Relaxed structures from a DFT study of 3C-SiC (F-43m) with Bi on 3.12% of the Si sites (1.5×10²¹ cm⁻³); periodic array of neutral dopants, at the undoped r2SCAN lattice

They can include metastable forms, forms that only their symmetry keeps from distorting, and reference structures, such as a clean host or a free molecule. Many lattices were held, and may come from another functional.

A doped cell (1 Bi, 32 C and 31 Si atoms), relaxed in r2SCAN on the undoped crystal's lattice:
64
Lattice="8.7134 0 0 0 8.7134 0 0 0 8.7134" pbc="T T T"
Si 6.484 2.228 -0.001
Si 2.225 6.487 -0.001
C 5.445 1.09 1.087
C 3.286 3.289 1.094
C 7.622 3.268 1.087
C 1.087 5.448 1.087
C 5.423 5.427 1.094
C 3.265 7.626 1.087
C 1.231 1.234 1.231
C 7.479 7.482 1.231
Si 2.225 0 2.226
Si 6.484 0.002 2.226
Si 4.358 2.186 2.183
Si 8.71 2.228 2.225
Si 2.183 4.361 2.183
Si 6.526 4.354 2.183
Si -0.001 6.487 2.226
Si 4.351 6.53 2.183
C 3.286 1.097 3.286
C 7.622 1.09 3.265
C 1.094 3.289 3.286
C 5.443 3.27 3.267
C 3.267 5.446 3.266
C 7.615 5.427 3.286
C 1.087 7.626 3.265
C 5.424 7.619 3.286
Si 4.355 0.001 4.355
Si 8.711 0.001 4.355
Si 2.183 2.186 4.359
Si 6.526 2.186 4.351
Si 4.354 4.358 4.355
Si 8.711 4.358 4.355
Si 2.183 6.53 4.351
Si 6.526 6.53 4.358
C 1.087 1.09 5.445
C 5.424 1.097 5.424
C 3.267 3.27 5.443
C 7.615 3.289 5.424
C 1.094 5.427 5.424
C 5.443 5.446 5.443
C 3.286 7.619 5.424
C 7.622 7.626 5.445
Si 2.225 0.002 6.484
Si 6.484 0 6.484
Si 4.351 2.186 6.527
Si 8.712 2.228 6.484
Si 2.183 4.354 6.527
Si 6.526 4.362 6.527
Si 4.358 6.53 6.527
Si 8.71 6.487 6.484
C 7.479 1.234 7.479
C 1.23 7.482 7.479
C 3.265 1.09 7.623
C 1.086 3.268 7.623
C 5.424 3.289 7.615
C 3.286 5.427 7.616
C 7.623 5.448 7.623
C 5.445 7.626 7.623
Si 4.355 0.001 8.711
Bi 8.711 0.001 8.711
Si 2.225 2.229 8.71
Si 4.354 4.358 8.711
Si 8.711 4.358 8.711
Si 6.484 6.487 8.71
